Crystal record: Fe2Co3O5 (C2/m)

The starting structure is that of Mg3Fe2O5 (Cm), with Mg replaced by Co.

Method
VASP relaxed the atoms and the lattice in PBE+U, with PBE PAW potentials (O, Fe_pv, Co), a 520 eV cutoff, Gaussian smearing of 0.05 eV, U = 5.3 eV on Fe d, U = 3.32 eV on Co d and 6×6×5 k-points along the computed cell's own vectors. r2SCAN was run once at that geometry, with no U, from the same starting spins. The spins are collinear and spin–orbit coupling is left out, so no moment has an orbital part. An atom's moment is the part within a sphere round it, so the atoms' moments needn't add up to the cell's. In a test, such moments on V to Ni lay typically 0.2 to 0.4 μB from measured ordered moments. In a test, a search of spin orders like the one below ended with antiparallel spins for three in four known antiferromagnets, and with parallel ones for seven in eight ferromagnets.

Computing times, on virtual CPUs of a shared Intel Xeon server
Method | k-points | Work | Runs | Total CPU time
PBE+U (VASP) | 6×6×5 | 1 cell of 10 atoms, relaxed | 10 | 18 h
r2SCAN (VASP) | 6×6×5 | 1 cell of 10 atoms, fixed geometry | 1 | 49 min
A total includes any relaxation, mostly from another method's geometry, and further runs for band edges, spin states, other properties or references, whose cells and meshes can differ.

The PBE+U formation energy is against the pure elements, each relaxed by the same method but with no U on Fe or Co. It includes the fitted corrections of Wang et al. (2021) that the Materials Project uses: −0.687 eV for each O, −2.256 eV for each Fe and −1.638 eV for each Co. In a test on known compounds, such values lay typically 0.05 eV per atom from measured enthalpies, and over 0.18 in one case of ten. It doesn't show whether the crystal is stable against other compounds.

Structure
The crystal is monoclinic (C2/m). Its 10-atom cell in POSCAR format:
Fe2Co3O5
1.0
4.8427 -2.1572 -0.0898
4.8427 2.1572 -0.0898
-4.8417 0 4.9615
O Fe Co
5 2 3
Direct
0.2914 0.2914 0.1924
0.4926 0.4926 0.0007
0.1108 0.1108 0.4066
0.7011 0.7011 0.7995
0.9095 0.9095 0.5982
0.8 0.8 0.1958
0.6021 0.6021 0.4032
0.0067 0.0067 0.0035
0.2011 0.2011 0.7995
0.3954 0.3954 0.5955

Spin moments in μB, in the same order of atoms:
PBE+U: 0.17 0.20 0.17 0.20 0.20 3.77 3.77 2.72 2.74 2.72
r2SCAN: 0.28 0.26 0.28 0.28 0.26 3.83 3.83 2.57 2.67 2.57

Results
Net spin moment of the 10-atom cell: PBE+U gives 17.00 μB, r2SCAN gives 17.00 μB
Formation energy: PBE+U gives −1.277 eV/atom
Volume: PBE+U gives 10.18 Å³ per atom

In PBE+U the state given has parallel spins, and a gap at the computed k-points. Its spins started with sizes of 5 μB on Fe and 4 μB on Co. The crystal was first relaxed from a start with parallel spins, and two other patterns of signs were then tried at that geometry. The first state is the one given. The nearest other had antiparallel spins that cancel, and lay 83 meV per atom of Co or Fe above it. An order that wasn't tried may lie lower. The relaxation kept the symmetry of the atoms and their starting spins. Any distortions of under 0.02 Å were then averaged out. The crystal started in the space group Cm and ended in C2/m.